Relaxed structures: Ba2ZrPbO6

A uniaxial stress strained Ba2ZrPbO6 along [110]. Positive strain is tensile. The atoms and the rest of the lattice relaxed, so that the only stress is the imposed one.

Ba2ZrPbO6 (P4/mmm), -2% uniaxial strain along [110], relaxed in PBEsol (VASP):
{"group": "Cmmm", "cell": {"a": 5.879, "b": 6.042, "c": 8.472}, "sites": [["Ba", "4l", 0, 0.5, 0.2482], ["O", "4e", 0.25, 0.25, 0], ["O", "4f", 0.25, 0.25, 0.5], ["O", "4k", 0, 0, 0.2441], ["Pb", "2d", 0, 0, 0.5], ["Zr", "2a", 0, 0, 0]]}

Ba2ZrPbO6 (P4/mmm), -1% uniaxial strain along [110], relaxed in PBEsol (VASP):
{"group": "Cmmm", "cell": {"a": 5.939, "b": 6.02, "c": 8.456}, "sites": [["Ba", "4l", 0, 0.5, 0.2483], ["O", "4e", 0.25, 0.25, 0], ["O", "4f", 0.25, 0.25, 0.5], ["O", "4k", 0, 0, 0.2441], ["Pb", "2d", 0, 0, 0.5], ["Zr", "2a", 0, 0, 0]]}

Ba2ZrPbO6 (P4/mmm), +1% uniaxial strain along [110], relaxed in PBEsol (VASP):
{"group": "Cmmm", "cell": {"a": 5.978, "b": 6.058, "c": 8.425}, "sites": [["Ba", "4l", 0, 0.5, 0.2484], ["O", "4e", 0.25, 0.25, 0], ["O", "4f", 0.25, 0.25, 0.5], ["O", "4k", 0, 0, 0.2442], ["Pb", "2d", 0, 0, 0.5], ["Zr", "2a", 0, 0, 0]]}

Ba2ZrPbO6 (P4/mmm), +2% uniaxial strain along [110], relaxed in PBEsol (VASP):
{"group": "Cmmm", "cell": {"a": 5.959, "b": 6.118, "c": 8.411}, "sites": [["Ba", "4l", 0, 0.5, 0.2485], ["O", "4e", 0.25, 0.25, 0], ["O", "4f", 0.25, 0.25, 0.5], ["O", "4k", 0, 0, 0.2442], ["Pb", "2d", 0, 0, 0.5], ["Zr", "2a", 0, 0, 0]]}

Ba2ZrPbO6 (P4/mmm), +2% uniaxial strain along [110], other dimensions held, relaxed in PBEsol (VASP):
{"group": "Cmmm", "cell": {"a": 5.999, "b": 6.118, "c": 8.44}, "sites": [["Ba", "4l", 0, 0.5, 0.2483], ["O", "4e", 0.25, 0.25, 0], ["O", "4f", 0.25, 0.25, 0.5], ["O", "4k", 0, 0, 0.244], ["Pb", "2d", 0, 0, 0.5], ["Zr", "2a", 0, 0, 0]]}
